Relaxed structures: PdF4

The amount of O in PdF4 was varied, by putting it in place of one F atom (1-fold site) in cells of 40 and 10 atoms. In each cell the atoms and the lattice relaxed.

PdF4 (Fdd2), relaxed in r2SCAN:
{"group": "Fdd2", "cell": {"a": 9.159, "b": 9.426, "c": 5.793}, "sites": [["F", "16b", 0.1132, 0.4105, 0.5956], ["F", "16b", 0.1144, 0.4085, 0.1174], ["Pd", "8a", 0, 0, 0.8763]]}

O substituting for F (1-fold site) in PdF4 (Fdd2), 3.12% O, spin-polarized, relaxed in r2SCAN:
40
Lattice="5.836 -4.5985 -4.7217 -5.8354 -4.5997 4.7241 -5.7958 4.6005 -4.6689" pbc="T T T"
Pd -1.428 -1.138 -7.036
F -2.95 -0.091 -6.221
F -0.168 -0.089 -6.19
O 1.303 -2.409 -5.573
F -4.404 2.196 -5.587
F -4.526 -2.42 -5.534
F -1.488 -2.381 -5.545
Pd 0.037 -3.436 -4.733
Pd -2.905 1.151 -4.723
F 1.286 -4.499 -3.881
F 4.341 -4.504 -3.873
F -1.634 0.117 -3.877
F -4.522 -4.488 -3.835
F -1.517 -4.505 -3.824
F -4.391 0.096 -3.843
F 2.673 -2.166 -3.312
F -5.846 -2.197 -3.201
F -3.067 -2.193 -3.184
F -0.052 -2.194 -3.235
F -5.93 2.412 -3.055
Pd -1.461 -5.752 -2.362
Pd -4.339 -1.151 -2.35
Pd 1.442 -1.137 -2.393
F -2.955 -4.707 -1.476
F -0.188 -4.721 -1.516
F -8.907 -0.112 -1.493
F -5.841 -0.1 -1.497
F -3.055 -0.131 -1.506
F -0.046 -0.11 -1.499
F -1.498 -7.013 -0.872
F -7.486 -2.412 -0.865
F -4.396 -2.397 -0.86
F -1.608 -2.426 -0.813
Pd 0.003 -8.054 -0.013
Pd -2.904 -3.451 0.006
F -4.435 -4.467 0.861
F -1.639 -4.485 0.86
F -8.795 -2.205 1.493
F -6.033 -2.183 1.499
F -2.955 -2.201 1.492

O substituting for F (1-fold site) in PdF4 (Fdd2), 3.12% O, spin-polarized, relaxed in PBEsol:
40
Lattice="5.9791 -4.6305 -4.6758 -5.9713 -4.6246 4.6799 -5.9272 4.6343 -4.612" pbc="T T T"
Pd -1.438 -1.145 -6.944
F -2.987 -0.146 -6.122
F -0.196 -0.116 -6.046
O 1.233 -2.456 -5.617
F -4.48 2.147 -5.573
F -4.637 -2.48 -5.535
F -1.5 -2.459 -5.496
Pd 0.057 -3.455 -4.685
Pd -2.962 1.164 -4.675
F 1.284 -4.493 -3.773
F 4.488 -4.477 -3.804
F -4.464 0.165 -3.762
F -1.697 0.174 -3.77
F -4.634 -4.46 -3.723
F -1.506 -4.449 -3.722
F 2.688 -2.135 -3.378
F -5.946 -2.143 -3.205
F -3.146 -2.144 -3.202
F -0.033 -2.145 -3.237
F -6.057 2.46 -3.018
Pd 1.484 -1.147 -2.377
Pd -1.478 -5.788 -2.33
Pd -4.426 -1.151 -2.321
F -2.992 -4.804 -1.412
F -0.209 -4.808 -1.42
F -9.132 -0.158 -1.415
F -5.954 -0.167 -1.439
F -3.16 -0.157 -1.416
F -0.014 -0.182 -1.441
F -1.501 -7.131 -0.909
F -7.689 -2.462 -0.921
F -4.465 -2.469 -0.885
F -1.659 -2.484 -0.844
Pd 0.024 -8.106 -0.015
Pd -2.958 -3.473 0.014
F -1.7 -4.468 0.924
F -4.513 -4.434 0.886
F -2.993 -2.157 1.447
F -8.976 -2.142 1.442
F -6.201 -2.143 1.423

O substituting for F (1-fold site) in PdF4 (Fdd2), 12.5% O, spin-polarized, relaxed in r2SCAN:
10
Lattice="2.935 -4.5802 -0.0158 3.0047 4.6252 -0.026 -3.0014 -0.0285 4.6995" pbc="T T T"
F 1.278 0.152 0.859
F 4.396 0.178 0.853
F 2.904 -2.115 1.4
F 2.771 2.456 1.447
Pd 1.477 3.471 2.294
F -0.219 -0.208 3.223
F 2.906 -0.113 3.172
F 1.426 2.172 3.745
O 1.246 -2.453 3.773
Pd -0.04 -3.434 4.642

O substituting for F (1-fold site) in PdF4 (Fdd2), 12.5% O, spin-polarized, relaxed in PBEsol:
10
Lattice="2.9033 -4.5399 0.0047 3.0467 4.6323 0.0145 -2.9583 -0.0425 4.7185" pbc="T T T"
F 1.277 0.145 0.922
F 4.449 0.233 0.894
F 2.811 2.477 1.43
F 2.939 -2.058 1.452
Pd 1.542 3.468 2.341
F -0.232 -0.183 3.263
F 2.949 -0.11 3.275
O 1.193 -2.407 3.797
F 1.506 2.152 3.796
Pd 0.007 -3.413 4.698
